Relaxed structures: Al2Ga3As5

In Al2Ga3As5, one Al atom in 6 (site 2 of 2) was replaced by Ti, Ge or Sn. All runs used one cell of 30 atoms, in which the atoms and the lattice relaxed.

Al2Ga3As5 (Cm), relaxed in PBE (GPAW):
{"group": "Cm", "cell": {"a": 7.048, "b": 4.071, "c": 16.757, "beta": 98.06}, "sites": [["Al", "2a", 0.1999, 0, 0.5994], ["Al", "2a", 0.3, 0.5, 0.4003], ["As", "2a", 0.05, 0, 0.1502], ["As", "2a", 0.1499, 0.5, 0.9497], ["As", "2a", 0.2496, 0, 0.7488], ["As", "2a", 0.3501, 0.5, 0.5501], ["As", "2a", 0.4503, 0, 0.3513], ["Ga", "2a", 0, 0, 0], ["Ga", "2a", 0.0998, 0.5, 0.7995], ["Ga", "2a", 0.4002, 0, 0.2007]]}

Al2Ga3As5 (Cm), relaxed in LDA (CP2K):
{"group": "Cm", "cell": {"a": 6.89, "b": 3.979, "c": 16.38, "beta": 98.06}, "sites": [["Al", "2a", 0.2002, 0, 0.6004], ["Al", "2a", 0.2999, 0.5, 0.3999], ["As", "2a", 0.0501, 0.5, 0.6499], ["As", "2a", 0.1499, 0, 0.4499], ["As", "2a", 0.25, 0.5, 0.2499], ["As", "2a", 0.3499, 0, 0.0499], ["As", "2a", 0.4501, 0.5, 0.8502], ["Ga", "2a", 0.1001, 0.5, 0.8002], ["Ga", "2a", 0.3999, 0, 0.1996], ["Ga", "2a", 0.5, 0.5, 0.0001]]}

Ti substituting for Al (site 2 of 2) in Al2Ga3As5 (Cm), 1 in 6, spin-polarized, relaxed in PBE (GPAW):
30
Lattice="-6.1215 3.5343 -0.0034 -6.1234 -3.5375 -0.0017 -2.0335 1.1741 16.6406" pbc="T T T"
Ga -6.122 -3.536 0.001
Ga -8.161 -0.004 0
Ga -4.082 -0.002 0.001
As -8.161 -0.003 2.495
As -4.081 -0.002 2.498
As -6.121 3.534 2.496
Ga -6.122 -1.18 3.328
Ga -8.161 2.354 3.324
Ga -4.08 2.355 3.326
As -10.204 -1.18 5.831
As -6.128 -1.177 5.832
As -8.163 2.354 5.831
Al -10.211 1.18 6.634
Al -6.118 1.18 6.641
Al -2.041 1.173 6.642
As -10.209 1.179 9.127
As -6.108 1.179 9.138
As -2.035 1.165 9.139
Al -12.237 -0.007 9.965
Ti -8.161 -0.004 10.004
Al -4.075 -0.006 9.969
As -8.155 -0.007 12.515
As -4.074 -0.006 12.461
As -6.114 3.53 12.459
Ga -6.1 -1.194 13.321
Ga -4.089 2.343 13.321
Ga -8.155 2.369 13.319
As -6.112 -1.187 15.814
As -8.155 2.354 15.812
As -4.076 2.35 15.814

Ti substituting for Al (site 2 of 2) in Al2Ga3As5 (Cm), 1 in 6, spin-polarized, relaxed in LDA (CP2K):
30
Lattice="-5.975 3.4497 -0.0017 -5.9754 -3.4504 -0.0008 -1.9882 1.1479 16.268" pbc="T T T"
Ga -5.976 -3.447 0.004
Ga -7.964 -0.002 0.003
Ga -3.986 -0.002 0.004
As -11.95 0 2.434
As -7.965 -0.002 2.433
As -3.984 -0.001 2.435
Ga -5.975 -1.151 3.247
Ga -7.966 2.299 3.241
Ga -3.982 2.3 3.242
As -9.958 -1.149 5.68
As -5.979 -1.148 5.683
As -7.967 2.298 5.68
Al -1.993 1.145 6.484
Al -9.964 1.152 6.482
Al -5.971 1.153 6.484
As -9.957 1.148 8.924
As -5.969 1.147 8.928
As -1.987 1.146 8.929
Al -3.979 -0.003 9.748
Al -5.97 3.447 9.747
Ti -7.963 -0.003 9.802
As -3.98 -0.002 12.197
As -5.972 3.448 12.196
As -7.965 -0.002 12.261
Ga -5.958 -1.161 13.037
Ga -7.964 2.315 13.037
Ga -3.996 2.29 13.038
As -5.967 -1.155 15.468
As -7.964 2.303 15.468
As -3.985 2.295 15.469

Ge substituting for Al (site 2 of 2) in Al2Ga3As5 (Cm), 1 in 6, relaxed in PBE (GPAW):
30
Lattice="-6.1507 3.5511 0 -6.1494 -3.5488 0 -2.0503 1.1838 16.5615" pbc="T T T"
As -8.201 0.002 2.485
As -4.097 0 2.489
As -6.148 3.549 2.489
Ga -6.15 -1.182 3.297
Ga -8.199 2.367 3.3
Ga -4.098 2.366 3.3
As -10.249 -1.181 5.818
As -6.152 -1.181 5.815
As -8.2 2.367 5.818
Al -10.252 1.186 6.605
Al -6.15 1.184 6.606
Al -2.05 1.184 6.606
As -2.049 1.133 9.107
As -10.296 1.212 9.106
As -6.106 1.209 9.107
Ge -8.201 0.002 9.92
Al -4.099 0.002 9.963
Al -6.152 3.55 9.963
As -8.199 0.001 12.442
As -4.099 0.001 12.426
As -6.15 3.55 12.426
Ga -6.136 -1.19 13.244
Ga -8.2 2.384 13.245
Ga -4.114 2.359 13.245
As -10.247 -1.179 15.737
As -6.156 -1.178 15.737
As -8.201 2.365 15.737
Ga -10.253 1.187 16.548
Ga -6.151 1.186 16.551
Ga -2.052 1.183 16.551

Ge substituting for Al (site 2 of 2) in Al2Ga3As5 (Cm), 1 in 6, relaxed in LDA (CP2K):
30
Lattice="-6.0118 3.4709 0.0007 -6.0103 -3.4683 0.0003 -2.0054 1.1578 16.1632" pbc="T T T"
As -8.016 0.003 2.42
As -4.005 0 2.422
As -6.01 3.469 2.422
Ga -6.011 -1.155 3.202
Ga -8.013 2.314 3.207
Ga -4.007 2.313 3.207
As -6.01 -1.155 5.658
As -8.015 2.316 5.662
As -4.009 2.313 5.662
Al -8.014 -2.307 6.441
Al -10.017 1.158 6.44
Al -6.014 1.155 6.441
As -2.003 1.117 8.895
As -10.058 1.181 8.893
As -5.977 1.177 8.895
Ge -8.018 0.003 9.689
Al -4.008 0.003 9.739
Al -6.014 3.47 9.739
As -8.014 0.002 12.152
As -4.007 0.002 12.151
As -6.012 3.47 12.152
Ga -6 -1.161 12.933
Ga -8.016 2.327 12.935
Ga -4.019 2.308 12.935
As -10.015 -1.15 15.365
As -6.021 -1.149 15.363
As -8.018 2.31 15.365
Ga -10.024 1.162 16.147
Ga -6.012 1.161 16.149
Ga -2.007 1.156 16.148

Sn substituting for Al (site 2 of 2) in Al2Ga3As5 (Cm), 1 in 6, relaxed in PBE (GPAW):
30
Lattice="-6.1819 3.5691 0.0003 -6.1798 -3.5654 0.0002 -2.0612 1.19 16.6324" pbc="T T T"
Ga -6.182 -3.561 0.002
Ga -4.125 0.001 0.002
As -12.359 0.005 2.506
As -8.239 0.001 2.488
As -4.121 -0.002 2.505
Ga -10.294 -1.184 3.296
Ga -6.186 -1.184 3.302
Ga -8.24 2.374 3.296
As -10.288 -1.179 5.819
As -6.193 -1.18 5.822
As -8.241 2.366 5.819
Al -10.319 1.202 6.596
Al -6.164 1.201 6.597
Al -2.061 1.169 6.597
As -2.059 1.018 9.093
As -10.453 1.28 9.092
As -6.032 1.276 9.093
Sn -8.244 0.004 9.957
Al -4.12 0.003 10.014
Al -6.183 3.568 10.014
As -4.12 0.001 12.489
As -6.181 3.569 12.489
As -8.242 0.003 12.627
Ga -6.154 -1.203 13.339
Ga -8.241 2.414 13.339
Ga -4.15 2.362 13.339
As -6.181 -1.187 15.832
As -8.241 2.388 15.831
As -4.127 2.375 15.831
Ga -10.301 1.191 16.622

Sn substituting for Al (site 2 of 2) in Al2Ga3As5 (Cm), 1 in 6, relaxed in LDA (CP2K):
30
Lattice="-6.0425 3.4887 0.0015 -6.0402 -3.4845 0.0007 -2.017 1.1645 16.228" pbc="T T T"
As -12.081 0.005 2.439
As -8.055 0.002 2.423
As -4.028 -0.001 2.438
Ga -10.063 -1.157 3.205
Ga -6.047 -1.157 3.206
Ga -8.055 2.322 3.205
As -10.058 -1.154 5.665
As -6.051 -1.154 5.665
As -8.055 2.316 5.665
Al -2.014 1.147 6.429
Al -10.083 1.173 6.429
Al -6.028 1.172 6.43
As -2.014 1.003 8.88
As -5.903 1.244 8.881
As -10.216 1.251 8.879
Sn -8.061 0.006 9.711
Al -4.028 0.005 9.791
Al -6.046 3.488 9.792
As -4.028 0.002 12.214
As -6.043 3.489 12.214
As -8.057 0.004 12.318
Ga -6.019 -1.173 13.021
Ga -4.054 2.312 13.022
Ga -8.057 2.356 13.023
As -6.046 -1.157 15.451
As -8.058 2.332 15.452
As -4.034 2.325 15.452
Ga -8.059 -2.317 16.226
Ga -10.072 1.167 16.214
Ga -6.048 1.166 16.226
